Computed properties of SrCaMg2O8 (P-1)

This crystal was built from CaMgO4 (P21/c; itself made from MgO2 by substitution) by replacing 50% of the Ca by Sr in an ordered pattern.

The geometry is from PBEsol (our DFT code, 420 eV cutoff) under symmetry constraints. Single-point runs followed with the hybrid HSE06@PBE (GPAW). Values from the machine-learned potential MACE-MPA-0 follow a separate relaxation.

Computing times, on virtual CPUs of a shared Intel Xeon (Granite Rapids) server
Method | k-points | One run
PBEsol (our DFT code) | 5×6×5 | 36 s on 1 CPU
r2SCAN (our DFT code) | 5×6×5 | 68 s on 1 CPU
HSE06@PBE (GPAW) | 3×3×3 | not given
MACE-MPA-0 | n/a | under 1 s on 1 CPU
One run is the wall time to compute the 12-atom cell from scratch, at fixed geometry with those k-points, plus any analysis of its bands, orbitals and charges, which differs between methods.

The HSE06@PBE k-mesh misses a band edge, which was reached by a step of 0.38 eV along the PBEsol bands. In PBEsol, the conduction edge lies off the points of symmetry and was only roughly located, which at times puts the electron mass 10% or more off.

The crystal is triclinic (P-1). Its primitive cell in POSCAR format:
SrCaMg2O8
1.0
5.1494 0.018 -0.0092
0.0182 5.0277 0.0502
-0.0085 0.0512 5.3067
O Mg Sr Ca
8 2 1 1
Direct
0.3906 0.0195 0.9118
0.053 0.9062 0.4046
0.9804 0.399 0.1022
0.6143 0.5585 0.5606
0.3857 0.4415 0.4394
0.0196 0.601 0.8978
0.947 0.0938 0.5954
0.6094 0.9805 0.0882
0 0.5 0.5
0 0 0
0.5 0.5 0
0.5 0 0.5

At 0 K, PBEsol finds no imaginary vibration at the zone centre. Its PBEsol energy of mixing from CaMgO4 and SrMgO4 in the P21/c structure is +3 meV/atom.

Property | Method and value
Band gap (eV) | PBEsol gives 3.02, HSE06@PBE gives 5.34
Formation energy (eV/atom) | PBEsol gives −1.833, MACE-MPA-0 gives −1.934
Volume per atom (Å³) | PBEsol gives 11.45, MACE-MPA-0 gives 12.01
Bulk modulus (GPa) | PBEsol gives 108, MACE-MPA-0 gives 108
Harmonic-mean electron mass (m_e) | PBEsol gives 1.648
Harmonic-mean hole mass (m_e) | PBEsol gives 1.35

In PBEsol the gap is indirect; the valence edge is mainly O p; the conduction edge is mainly O p and O s.